MgSnS2 (P4/nmm)

This crystal was built from MgSnO2 (P4/nmm; itself made from SnO by substitution) by replacing O by S.

How was it computed?
We optimised the atoms and lattice with plane-wave r2SCAN+rVV10 in our DFT code, keeping the symmetry. We then ran the hybrid PBE0@PBE (GPAW) and LDA (GPAW) on the result. For comparison we relaxed it with rVV10 (our DFT code).

Computing times, on virtual CPUs of a shared Intel Xeon (Granite Rapids) server
Method | k-points | One run
r2SCAN+rVV10 (our DFT code) | 6×6×3 | 91 s on 1 CPU
r2SCAN+rVV10 (VASP) | 6×6×3 | not given
rVV10 (our DFT code) | 6×6×3 | 44 s on 1 CPU
LDA (GPAW) | 6×6×3 | not given
r2SCAN (VASP) | 6×6×3 | not given
PBE0@PBE (GPAW) | 3×3×2 | not given
One run is the wall time to compute the 8-atom cell from scratch, at fixed geometry with those k-points, plus any analysis of its bands, orbitals and charges, which differs between methods.

The cell's proportions changed by 29% as it relaxed. A machine-learned potential finds that this structure, once disturbed, distorts and gains at least 80 meV per atom. The formation energy's elemental references include the S8 molecule.

Where are the atoms?
The crystal is tetragonal (P4/nmm). Its primitive cell in POSCAR format:
MgSnS2
1.0
4.9025 0 0
0 4.9025 0
0 0 8.6431
S Mg Sn
4 2 2
Direct
0.5 0.5 0
0 0 0
0.5 0.5 0.5
0 0 0.5
0.5 0 0.5085
0 0.5 0.4915
0 0.5 0.1342
0.5 0 0.8658

What does the calculation predict?
Property | Method and value
Band gap (eV) | r2SCAN+rVV10 gives 0.74, PBE0@PBE gives 1.58, rVV10 gives 0.54, LDA gives 0.51
Formation energy (eV/atom) | r2SCAN+rVV10 gives −0.874, rVV10 gives −0.841
Volume per atom (Å³) | r2SCAN+rVV10 gives 25.97, rVV10 gives 26.78
Harmonic-mean electron mass (m_e) | r2SCAN+rVV10 gives 0.593, rVV10 gives 0.521
Harmonic-mean hole mass (m_e) | r2SCAN+rVV10 gives 1.17, rVV10 gives 1.20
Highest TO phonon at Γ (cm⁻¹) | rVV10 gives 374

In r2SCAN+rVV10 the gap is indirect; the valence edge is mainly S p; the conduction edge is mainly Sn p.

What is known of its stability?
At 0 K, rVV10 finds it unstable, with imaginary vibration at the zone centre (down to 84i cm⁻¹).